Crystal record: Sr5Ag4Al (P4/mmm)

Sr5Ag4Al was built from Sr5Cd4Al (P4/mmm; itself made from Sr5Cd4Zn by substitution) by replacing Cd by Ag.

Method
We optimised the atoms and lattice with plane-wave PBEsol in GPAW, keeping the symmetry. For comparison we relaxed it with the machine-learned potential SevenNet-l3i5.

Computing times, on virtual CPUs of a shared server
Method | k-points | One run
PBEsol (GPAW) | 9×9×2 | 1.9 min on 6 CPUs
r2SCAN (VASP) | 9×9×2 | not given
SevenNet-l3i5 | n/a | under 1 s on 1 CPU
One run is the wall time to compute the 10-atom cell from scratch, at fixed geometry with those k-points, plus any analysis of its bands, orbitals and charges, which differs between methods.

A machine-learned potential finds that this structure, once disturbed, distorts and gains at least 7 meV per atom. The density of states is a broadened average over interpolated bands, and can be 20% or more from the value at the Fermi level itself.

Structure
The crystal is tetragonal (P4/mmm). Its primitive cell in POSCAR format:
Sr5Ag4Al
1.0
3.8241 0 0
0 3.8241 0
0 0 19.6267
Al Sr Ag
1 5 4
Direct
0 0 0
0.5 0.5 0.1041
0.5 0.5 0.3029
0.5 0.5 0.5
0.5 0.5 0.6971
0.5 0.5 0.8959
0 0 0.2034
0 0 0.4025
0 0 0.5975
0 0 0.7966

Properties
Property | Method and value
Formation energy (eV/atom) | PBEsol gives −0.187, SevenNet-l3i5 gives −0.253
Volume per atom (Å³) | PBEsol gives 28.70, SevenNet-l3i5 gives 31.36
Bulk modulus (GPa) | SevenNet-l3i5 gives 24
Density of states at E_F (states/eV per atom) | PBEsol gives 0.81

It has no band gap in PBEsol.

Stability
At 0 K, SevenNet-l3i5 finds it unstable, with imaginary vibration in a supercell of 40 atoms (down to 42i cm⁻¹).